Relaxed structures: TaRuNiCu

Biaxial strain was applied to TaRuNiCu in the (001) plane. Positive strain is tensile. Indices refer to the conventional cell of the ordered crystal (Pmmm). On the tetragonal axes of the simpler crystal in which Ni and Cu aren't told apart, (001) is of the type {001}. The atoms and the rest of the lattice relaxed, so that the only stress is the imposed one.

TaRuNiCu (Pmmm), relaxed in LDA (VASP):
{"group": "Pmmm", "cell": {"a": 3.483, "b": 3.742, "c": 3.915}, "sites": [["Cu", "1g", 0, 0.5, 0.5], ["Ni", "1d", 0.5, 0, 0.5], ["Ru", "1f", 0.5, 0.5, 0], ["Ta", "1a", 0, 0, 0]]}

TaRuNiCu (Pmmm), relaxed in MS0 (VASP):
{"group": "Pmmm", "cell": {"a": 3.501, "b": 3.776, "c": 3.927}, "sites": [["Cu", "1g", 0, 0.5, 0.5], ["Ni", "1d", 0.5, 0, 0.5], ["Ru", "1f", 0.5, 0.5, 0], ["Ta", "1a", 0, 0, 0]]}

TaRuNiCu (Pmmm), -0.8% biaxial strain in the (001) plane, relaxed in r2SCAN (our DFT code):
{"group": "Pmmm", "cell": {"a": 3.473, "b": 3.759, "c": 4.005}, "sites": [["Cu", "1g", 0, 0.5, 0.5], ["Ni", "1d", 0.5, 0, 0.5], ["Ru", "1f", 0.5, 0.5, 0], ["Ta", "1a", 0, 0, 0]]}

TaRuNiCu (Pmmm), -0.8% biaxial strain in the (001) plane, relaxed in PBEsol (our DFT code):
{"group": "Pmmm", "cell": {"a": 3.477, "b": 3.737, "c": 3.976}, "sites": [["Cu", "1g", 0, 0.5, 0.5], ["Ni", "1d", 0.5, 0, 0.5], ["Ru", "1f", 0.5, 0.5, 0], ["Ta", "1a", 0, 0, 0]]}

TaRuNiCu (Pmmm), -0.8% biaxial strain in the (001) plane, relaxed in LDA (VASP):
{"group": "Pmmm", "cell": {"a": 3.455, "b": 3.713, "c": 3.947}, "sites": [["Cu", "1g", 0, 0.5, 0.5], ["Ni", "1d", 0.5, 0, 0.5], ["Ru", "1f", 0.5, 0.5, 0], ["Ta", "1a", 0, 0, 0]]}

TaRuNiCu (Pmmm), -0.8% biaxial strain in the (001) plane, relaxed in MS0 (VASP):
{"group": "Pmmm", "cell": {"a": 3.473, "b": 3.746, "c": 3.956}, "sites": [["Cu", "1g", 0, 0.5, 0.5], ["Ni", "1d", 0.5, 0, 0.5], ["Ru", "1f", 0.5, 0.5, 0], ["Ta", "1a", 0, 0, 0]]}

TaRuNiCu (Pmmm), -0.8% biaxial strain in the (001) plane, relaxed in HSE06 (our DFT code):
{"group": "Pmmm", "cell": {"a": 3.42, "b": 3.773, "c": 4.045}, "sites": [["Cu", "1g", 0, 0.5, 0.5], ["Ni", "1d", 0.5, 0, 0.5], ["Ru", "1f", 0.5, 0.5, 0], ["Ta", "1a", 0, 0, 0]]}

TaRuNiCu (Pmmm), -0.8% biaxial strain in the (001) plane, relaxed in HISS (our DFT code):
{"group": "Pmmm", "cell": {"a": 3.384, "b": 3.779, "c": 4.04}, "sites": [["Cu", "1g", 0, 0.5, 0.5], ["Ni", "1d", 0.5, 0, 0.5], ["Ru", "1f", 0.5, 0.5, 0], ["Ta", "1a", 0, 0, 0]]}

TaRuNiCu (Pmmm), -1.6% biaxial strain in the (001) plane, relaxed in r2SCAN (our DFT code):
{"group": "Pmmm", "cell": {"a": 3.445, "b": 3.728, "c": 4.035}, "sites": [["Cu", "1g", 0, 0.5, 0.5], ["Ni", "1d", 0.5, 0, 0.5], ["Ru", "1f", 0.5, 0.5, 0], ["Ta", "1a", 0, 0, 0]]}

TaRuNiCu (Pmmm), -1.6% biaxial strain in the (001) plane, relaxed in PBEsol (our DFT code):
{"group": "Pmmm", "cell": {"a": 3.449, "b": 3.707, "c": 4.006}, "sites": [["Cu", "1g", 0, 0.5, 0.5], ["Ni", "1d", 0.5, 0, 0.5], ["Ru", "1f", 0.5, 0.5, 0], ["Ta", "1a", 0, 0, 0]]}

TaRuNiCu (Pmmm), -1.6% biaxial strain in the (001) plane, relaxed in LDA (VASP):
{"group": "Pmmm", "cell": {"a": 3.427, "b": 3.683, "c": 3.977}, "sites": [["Cu", "1g", 0, 0.5, 0.5], ["Ni", "1d", 0.5, 0, 0.5], ["Ru", "1f", 0.5, 0.5, 0], ["Ta", "1a", 0, 0, 0]]}

TaRuNiCu (Pmmm), -1.6% biaxial strain in the (001) plane, relaxed in MS0 (VASP):
{"group": "Pmmm", "cell": {"a": 3.445, "b": 3.716, "c": 3.985}, "sites": [["Cu", "1g", 0, 0.5, 0.5], ["Ni", "1d", 0.5, 0, 0.5], ["Ru", "1f", 0.5, 0.5, 0], ["Ta", "1a", 0, 0, 0]]}

TaRuNiCu (Pmmm), -1.6% biaxial strain in the (001) plane, relaxed in HSE06 (our DFT code):
{"group": "Pmmm", "cell": {"a": 3.393, "b": 3.743, "c": 4.076}, "sites": [["Cu", "1g", 0, 0.5, 0.5], ["Ni", "1d", 0.5, 0, 0.5], ["Ru", "1f", 0.5, 0.5, 0], ["Ta", "1a", 0, 0, 0]]}

TaRuNiCu (Pmmm), -1.6% biaxial strain in the (001) plane, relaxed in HISS (our DFT code):
{"group": "Pmmm", "cell": {"a": 3.356, "b": 3.749, "c": 4.071}, "sites": [["Cu", "1g", 0, 0.5, 0.5], ["Ni", "1d", 0.5, 0, 0.5], ["Ru", "1f", 0.5, 0.5, 0], ["Ta", "1a", 0, 0, 0]]}

TaRuNiCu (Pmmm), -2.4% biaxial strain in the (001) plane, relaxed in r2SCAN (our DFT code):
{"group": "Pmmm", "cell": {"a": 3.417, "b": 3.698, "c": 4.066}, "sites": [["Cu", "1g", 0, 0.5, 0.5], ["Ni", "1d", 0.5, 0, 0.5], ["Ru", "1f", 0.5, 0.5, 0], ["Ta", "1a", 0, 0, 0]]}

TaRuNiCu (Pmmm), -2.4% biaxial strain in the (001) plane, relaxed in PBEsol (our DFT code):
{"group": "Pmmm", "cell": {"a": 3.421, "b": 3.677, "c": 4.037}, "sites": [["Cu", "1g", 0, 0.5, 0.5], ["Ni", "1d", 0.5, 0, 0.5], ["Ru", "1f", 0.5, 0.5, 0], ["Ta", "1a", 0, 0, 0]]}

TaRuNiCu (Pmmm), -2.4% biaxial strain in the (001) plane, relaxed in LDA (VASP):
{"group": "Pmmm", "cell": {"a": 3.399, "b": 3.653, "c": 4.008}, "sites": [["Cu", "1g", 0, 0.5, 0.5], ["Ni", "1d", 0.5, 0, 0.5], ["Ru", "1f", 0.5, 0.5, 0], ["Ta", "1a", 0, 0, 0]]}

TaRuNiCu (Pmmm), -2.4% biaxial strain in the (001) plane, relaxed in MS0 (VASP):
{"group": "Pmmm", "cell": {"a": 3.417, "b": 3.686, "c": 4.014}, "sites": [["Cu", "1g", 0, 0.5, 0.5], ["Ni", "1d", 0.5, 0, 0.5], ["Ru", "1f", 0.5, 0.5, 0], ["Ta", "1a", 0, 0, 0]]}

TaRuNiCu (Pmmm), -2.4% biaxial strain in the (001) plane, relaxed in HSE06 (our DFT code):
{"group": "Pmmm", "cell": {"a": 3.365, "b": 3.712, "c": 4.107}, "sites": [["Cu", "1g", 0, 0.5, 0.5], ["Ni", "1d", 0.5, 0, 0.5], ["Ru", "1f", 0.5, 0.5, 0], ["Ta", "1a", 0, 0, 0]]}

TaRuNiCu (Pmmm), -2.4% biaxial strain in the (001) plane, relaxed in HISS (our DFT code):
{"group": "Pmmm", "cell": {"a": 3.329, "b": 3.718, "c": 4.101}, "sites": [["Cu", "1g", 0, 0.5, 0.5], ["Ni", "1d", 0.5, 0, 0.5], ["Ru", "1f", 0.5, 0.5, 0], ["Ta", "1a", 0, 0, 0]]}

TaRuNiCu (Pmmm), -2.4% biaxial strain in the (001) plane, other dimensions held, relaxed in r2SCAN (our DFT code):
{"group": "Pmmm", "cell": {"a": 3.417, "b": 3.698, "c": 3.974}, "sites": [["Cu", "1g", 0, 0.5, 0.5], ["Ni", "1d", 0.5, 0, 0.5], ["Ru", "1f", 0.5, 0.5, 0], ["Ta", "1a", 0, 0, 0]]}

TaRuNiCu (Pmmm), -2.4% biaxial strain in the (001) plane, other dimensions held, relaxed in PBEsol (our DFT code):
{"group": "Pmmm", "cell": {"a": 3.421, "b": 3.677, "c": 3.945}, "sites": [["Cu", "1g", 0, 0.5, 0.5], ["Ni", "1d", 0.5, 0, 0.5], ["Ru", "1f", 0.5, 0.5, 0], ["Ta", "1a", 0, 0, 0]]}

TaRuNiCu (Pmmm), -2.4% biaxial strain in the (001) plane, other dimensions held, relaxed in LDA (VASP):
{"group": "Pmmm", "cell": {"a": 3.399, "b": 3.653, "c": 3.915}, "sites": [["Cu", "1g", 0, 0.5, 0.5], ["Ni", "1d", 0.5, 0, 0.5], ["Ru", "1f", 0.5, 0.5, 0], ["Ta", "1a", 0, 0, 0]]}

TaRuNiCu (Pmmm), -2.4% biaxial strain in the (001) plane, other dimensions held, relaxed in MS0 (VASP):
{"group": "Pmmm", "cell": {"a": 3.417, "b": 3.686, "c": 3.927}, "sites": [["Cu", "1g", 0, 0.5, 0.5], ["Ni", "1d", 0.5, 0, 0.5], ["Ru", "1f", 0.5, 0.5, 0], ["Ta", "1a", 0, 0, 0]]}

TaRuNiCu (Pmmm), -2.4% biaxial strain in the (001) plane, other dimensions held, relaxed in HSE06 (our DFT code):
{"group": "Pmmm", "cell": {"a": 3.365, "b": 3.712, "c": 4.015}, "sites": [["Cu", "1g", 0, 0.5, 0.5], ["Ni", "1d", 0.5, 0, 0.5], ["Ru", "1f", 0.5, 0.5, 0], ["Ta", "1a", 0, 0, 0]]}

TaRuNiCu (Pmmm), -2.4% biaxial strain in the (001) plane, other dimensions held, relaxed in HISS (our DFT code):
{"group": "Pmmm", "cell": {"a": 3.329, "b": 3.718, "c": 4.009}, "sites": [["Cu", "1g", 0, 0.5, 0.5], ["Ni", "1d", 0.5, 0, 0.5], ["Ru", "1f", 0.5, 0.5, 0], ["Ta", "1a", 0, 0, 0]]}
